Relaxed structures: SrAu3Ag2

In SrAu3Ag2, one Au atom in 18 was replaced by Li or Cu. All runs used one cell of 36 atoms, in which the atoms and the lattice relaxed.

SrAu3Ag2 (P6/mmm), relaxed in PBEsol (our DFT code):
{"group": "P6/mmm", "cell": {"a": 5.596, "c": 4.568}, "sites": [["Ag", "2c", "1/3", "2/3", 0], ["Au", "3g", 0, 0.5, 0.5], ["Sr", "1a", 0, 0, 0]]}

SrAu3Ag2 (P6/mmm), relaxed in BEEF-vdW (VASP):
{"group": "P6/mmm", "cell": {"a": 5.788, "c": 4.725}, "sites": [["Ag", "2c", "1/3", "2/3", 0], ["Au", "3g", 0, 0.5, 0.5], ["Sr", "1a", 0, 0, 0]]}

SrAu3Ag2 (P6/mmm), relaxed in HSE06 (our DFT code):
{"group": "P6/mmm", "cell": {"a": 5.68, "c": 4.653}, "sites": [["Ag", "2c", "1/3", "2/3", 0], ["Au", "3g", 0, 0.5, 0.5], ["Sr", "1a", 0, 0, 0]]}

Li substituting for Au in SrAu3Ag2 (P6/mmm), 1 in 18, relaxed in r2SCAN (our DFT code):
{"group": "Cmmm", "cell": {"a": 9.82, "b": 16.986, "c": 9.17}, "sites": [["Ag", "8o", 0.1591, 0.5, 0.2481], ["Ag", "16r", 0.1677, 0.1649, 0.2483], ["Au", "2c", 0, 0.5, 0.5], ["Au", "4e", 0.25, 0.25, 0], ["Au", "4f", 0.25, 0.25, 0.5], ["Au", "4i", 0, 0.1631, 0], ["Au", "4j", 0, 0.1678, 0.5], ["Au", "8p", 0.2372, 0.4165, 0], ["Au", "8q", 0.2482, 0.0826, 0.5], ["Li", "2b", 0, 0.5, 0], ["Sr", "4k", 0, 0, 0.2505], ["Sr", "8n", 0, 0.3301, 0.2551]]}

Li substituting for Au in SrAu3Ag2 (P6/mmm), 1 in 18, relaxed in PBEsol (our DFT code):
{"group": "Cmmm", "cell": {"a": 9.682, "b": 16.802, "c": 9.102}, "sites": [["Ag", "8o", 0.1602, 0.5, 0.2476], ["Ag", "16r", 0.1676, 0.1651, 0.2488], ["Au", "2c", 0, 0.5, 0.5], ["Au", "4e", 0.25, 0.25, 0], ["Au", "4f", 0.25, 0.25, 0.5], ["Au", "4i", 0, 0.166, 0], ["Au", "4j", 0, 0.1656, 0.5], ["Au", "8p", 0.2414, 0.417, 0], ["Au", "8q", 0.2495, 0.417, 0.5], ["Li", "2b", 0, 0.5, 0], ["Sr", "4k", 0, 0, 0.2496], ["Sr", "8n", 0, 0.3301, 0.256]]}

Li substituting for Au in SrAu3Ag2 (P6/mmm), 1 in 18, relaxed in BEEF-vdW (VASP):
{"group": "Cmmm", "cell": {"a": 9.974, "b": 17.441, "c": 9.413}, "sites": [["Ag", "8o", 0.1587, 0.5, 0.2482], ["Ag", "16r", 0.1678, 0.1648, 0.2478], ["Au", "2c", 0, 0.5, 0.5], ["Au", "4e", 0.25, 0.25, 0], ["Au", "4f", 0.25, 0.25, 0.5], ["Au", "4i", 0, 0.1573, 0], ["Au", "4j", 0, 0.1687, 0.5], ["Au", "8p", 0.2293, 0.4154, 0], ["Au", "8q", 0.2476, 0.0824, 0.5], ["Li", "2b", 0, 0.5, 0], ["Sr", "4k", 0, 0, 0.2511], ["Sr", "8n", 0, 0.3297, 0.2553]]}

Li substituting for Au in SrAu3Ag2 (P6/mmm), 1 in 18, relaxed in HSE06 (our DFT code):
{"group": "Cmmm", "cell": {"a": 9.847, "b": 17.037, "c": 9.273}, "sites": [["Ag", "8o", 0.1605, 0.5, 0.2481], ["Ag", "16r", 0.1678, 0.1651, 0.2485], ["Au", "2c", 0, 0.5, 0.5], ["Au", "4e", 0.25, 0.25, 0], ["Au", "4f", 0.25, 0.25, 0.5], ["Au", "4i", 0, 0.166, 0], ["Au", "4j", 0, 0.1668, 0.5], ["Au", "8p", 0.2409, 0.417, 0], ["Au", "8q", 0.2492, 0.0829, 0.5], ["Li", "2b", 0, 0.5, 0], ["Sr", "4k", 0, 0, 0.25], ["Sr", "8n", 0, 0.3301, 0.2566]]}

Cu substituting for Au in SrAu3Ag2 (P6/mmm), 1 in 18, relaxed in r2SCAN (our DFT code):
{"group": "Cmmm", "cell": {"a": 9.726, "b": 17.044, "c": 9.179}, "sites": [["Ag", "8o", 0.1578, 0.5, 0.2472], ["Ag", "16r", 0.1672, 0.1652, 0.2484], ["Au", "2c", 0, 0.5, 0.5], ["Au", "4e", 0.25, 0.25, 0], ["Au", "4f", 0.25, 0.25, 0.5], ["Au", "4i", 0, 0.1564, 0], ["Au", "4j", 0, 0.167, 0.5], ["Au", "8p", 0.2304, 0.4151, 0], ["Au", "8q", 0.2495, 0.0825, 0.5], ["Cu", "2b", 0, 0.5, 0], ["Sr", "4k", 0, 0, 0.2509], ["Sr", "8n", 0, 0.3309, 0.2513]]}

Cu substituting for Au in SrAu3Ag2 (P6/mmm), 1 in 18, relaxed in PBEsol (our DFT code):
{"group": "Cmmm", "cell": {"a": 9.612, "b": 16.808, "c": 9.115}, "sites": [["Ag", "8o", 0.1583, 0.5, 0.2529], ["Ag", "16r", 0.1674, 0.1653, 0.2511], ["Au", "2b", 0, 0.5, 0], ["Au", "4e", 0.25, 0.25, 0], ["Au", "4f", 0.25, 0.25, 0.5], ["Au", "4i", 0, 0.1659, 0], ["Au", "4j", 0, 0.1609, 0.5], ["Au", "8p", 0.2493, 0.4172, 0], ["Au", "8q", 0.235, 0.416, 0.5], ["Cu", "2c", 0, 0.5, 0.5], ["Sr", "4k", 0, 0, 0.2499], ["Sr", "8n", 0, 0.3309, 0.2487]]}

Cu substituting for Au in SrAu3Ag2 (P6/mmm), 1 in 18, relaxed in BEEF-vdW (VASP):
{"group": "Cmmm", "cell": {"a": 9.93, "b": 17.459, "c": 9.411}, "sites": [["Ag", "8o", 0.1585, 0.5, 0.2475], ["Ag", "16r", 0.1669, 0.1654, 0.2481], ["Au", "2c", 0, 0.5, 0.5], ["Au", "4e", 0.25, 0.25, 0], ["Au", "4f", 0.25, 0.25, 0.5], ["Au", "4i", 0, 0.1514, 0], ["Au", "4j", 0, 0.1683, 0.5], ["Au", "8p", 0.2264, 0.4142, 0], ["Au", "8q", 0.2485, 0.0824, 0.5], ["Cu", "2b", 0, 0.5, 0], ["Sr", "4k", 0, 0, 0.252], ["Sr", "8n", 0, 0.3312, 0.2514]]}

Cu substituting for Au in SrAu3Ag2 (P6/mmm), 1 in 18, relaxed in HSE06 (our DFT code):
{"group": "Cmmm", "cell": {"a": 9.773, "b": 17.067, "c": 9.28}, "sites": [["Ag", "8o", 0.1593, 0.5, 0.2474], ["Ag", "16r", 0.1673, 0.1653, 0.2488], ["Au", "2c", 0, 0.5, 0.5], ["Au", "4e", 0.25, 0.25, 0], ["Au", "4f", 0.25, 0.25, 0.5], ["Au", "4i", 0, 0.1612, 0], ["Au", "4j", 0, 0.1662, 0.5], ["Au", "8p", 0.236, 0.4161, 0], ["Au", "8q", 0.2497, 0.4172, 0.5], ["Cu", "2b", 0, 0.5, 0], ["Sr", "4k", 0, 0, 0.2504], ["Sr", "8n", 0, 0.3311, 0.2518]]}
